Relaxed structures: LuGeS

In LuGeS, a fraction x of the Ge atoms was replaced by Si. Every composition used one cell of 12 atoms with 4 of these sites, and the atoms and the lattice relaxed.

LuGeS (P4/nmm), relaxed in r2SCAN (our DFT code):
{"group": "P4/nmm", "origin": 2, "cell": {"a": 3.706, "c": 8.598}, "sites": [["Ge", "2a", 0.25, 0.75, 0], ["Lu", "2c", 0.25, 0.25, 0.7046], ["S", "2c", 0.25, 0.25, 0.3779]]}

LuGeS (P4/nmm), relaxed in SG4 (VASP):
{"group": "P4/nmm", "origin": 2, "cell": {"a": 3.67, "c": 8.466}, "sites": [["Ge", "2a", 0.25, 0.75, 0], ["Lu", "2c", 0.25, 0.25, 0.7046], ["S", "2c", 0.25, 0.25, 0.3782]]}

LuGeS (P4/nmm), relaxed in r2SCAN+SOC (our DFT code):
{"group": "P4/nmm", "origin": 2, "cell": {"a": 3.702, "c": 8.595}, "sites": [["Ge", "2a", 0.25, 0.75, 0], ["Lu", "2c", 0.25, 0.25, 0.7049], ["S", "2c", 0.25, 0.25, 0.3781]]}

Lu4SiGe3S4 (I-42m), relaxed in PBEsol (our DFT code):
{"group": "I-42m", "cell": {"a": 5.163, "c": 16.954}, "sites": [["Ge", "2b", 0, 0, 0.5], ["Ge", "4c", 0, 0.5, 0], ["Lu", "8i", 0.2487, 0.2487, 0.8529], ["S", "8i", 0.2492, 0.2492, 0.6892], ["Si", "2a", 0, 0, 0]]}

Lu4SiGe3S4 (I-42m), relaxed in r2SCAN+SOC (our DFT code):
{"group": "I-42m", "cell": {"a": 5.204, "c": 17.211}, "sites": [["Ge", "2b", 0, 0, 0.5], ["Ge", "4c", 0, 0.5, 0], ["Lu", "8i", 0.2488, 0.2488, 0.8531], ["S", "8i", 0.2493, 0.2493, 0.6891], ["Si", "2a", 0, 0, 0]]}

Lu2SiGeS2 (P-4m2), relaxed in r2SCAN (our DFT code):
{"group": "P-4m2", "cell": {"a": 3.659, "c": 8.629}, "sites": [["Ge", "1a", 0, 0, 0], ["Lu", "2g", 0, 0.5, 0.2924], ["S", "2g", 0, 0.5, 0.6217], ["Si", "1b", 0.5, 0.5, 0]]}

Lu2SiGeS2 (P-4m2), relaxed in PBEsol (our DFT code):
{"group": "P-4m2", "cell": {"a": 3.628, "c": 8.486}, "sites": [["Ge", "1a", 0, 0, 0], ["Lu", "2g", 0, 0.5, 0.2925], ["S", "2g", 0, 0.5, 0.6214], ["Si", "1b", 0.5, 0.5, 0]]}

Lu2SiGeS2 (P-4m2), relaxed in SG4 (VASP):
{"group": "P-4m2", "cell": {"a": 3.625, "c": 8.481}, "sites": [["Ge", "1a", 0, 0, 0], ["Lu", "2g", 0, 0.5, 0.2923], ["S", "2g", 0, 0.5, 0.6209], ["Si", "1b", 0.5, 0.5, 0]]}

Lu2SiGeS2 (P-4m2), relaxed in r2SCAN+SOC (our DFT code):
{"group": "P-4m2", "cell": {"a": 3.657, "c": 8.622}, "sites": [["Ge", "1a", 0, 0, 0], ["Lu", "2g", 0, 0.5, 0.2923], ["S", "2g", 0, 0.5, 0.6217], ["Si", "1b", 0.5, 0.5, 0]]}

Lu2SiGeS2 (P-4m2), relaxed in HSE06 (our DFT code):
{"group": "P-4m2", "cell": {"a": 3.663, "c": 8.666}, "sites": [["Ge", "1a", 0, 0, 0], ["Lu", "2g", 0, 0.5, 0.2927], ["S", "2g", 0, 0.5, 0.6206], ["Si", "1b", 0.5, 0.5, 0]]}

Lu4Si3GeS4 (I-42m), relaxed in PBEsol (our DFT code):
{"group": "I-42m", "cell": {"a": 5.102, "c": 16.987}, "sites": [["Ge", "2b", 0, 0, 0.5], ["Lu", "8i", 0.2489, 0.2489, 0.1455], ["S", "8i", 0.2493, 0.2493, 0.3105], ["Si", "2a", 0, 0, 0], ["Si", "4c", 0, 0.5, 0]]}

Lu4Si3GeS4 (I-42m), relaxed in r2SCAN+SOC (our DFT code):
{"group": "I-42m", "cell": {"a": 5.14, "c": 17.277}, "sites": [["Ge", "2b", 0, 0, 0.5], ["Lu", "8i", 0.249, 0.249, 0.1453], ["S", "8i", 0.2495, 0.2495, 0.3108], ["Si", "2a", 0, 0, 0], ["Si", "4c", 0, 0.5, 0]]}

LuSiS (P4/nmm), relaxed in r2SCAN (our DFT code):
{"group": "P4/nmm", "origin": 2, "cell": {"a": 3.616, "c": 8.664}, "sites": [["Lu", "2c", 0.25, 0.25, 0.2889], ["S", "2c", 0.25, 0.25, 0.6215], ["Si", "2a", 0.25, 0.75, 0]]}

LuSiS (P4/nmm), relaxed in PBEsol (our DFT code):
{"group": "P4/nmm", "origin": 2, "cell": {"a": 3.587, "c": 8.501}, "sites": [["Lu", "2c", 0.25, 0.25, 0.7105], ["S", "2c", 0.25, 0.25, 0.3792], ["Si", "2a", 0.25, 0.75, 0]]}

LuSiS (P4/nmm), relaxed in SG4 (VASP):
{"group": "P4/nmm", "origin": 2, "cell": {"a": 3.584, "c": 8.496}, "sites": [["Lu", "2c", 0.25, 0.25, 0.7109], ["S", "2c", 0.25, 0.25, 0.3797], ["Si", "2a", 0.25, 0.75, 0]]}

LuSiS (P4/nmm), relaxed in r2SCAN+SOC (our DFT code):
{"group": "P4/nmm", "origin": 2, "cell": {"a": 3.614, "c": 8.657}, "sites": [["Lu", "2c", 0.25, 0.25, 0.2887], ["S", "2c", 0.25, 0.25, 0.6214], ["Si", "2a", 0.25, 0.75, 0]]}
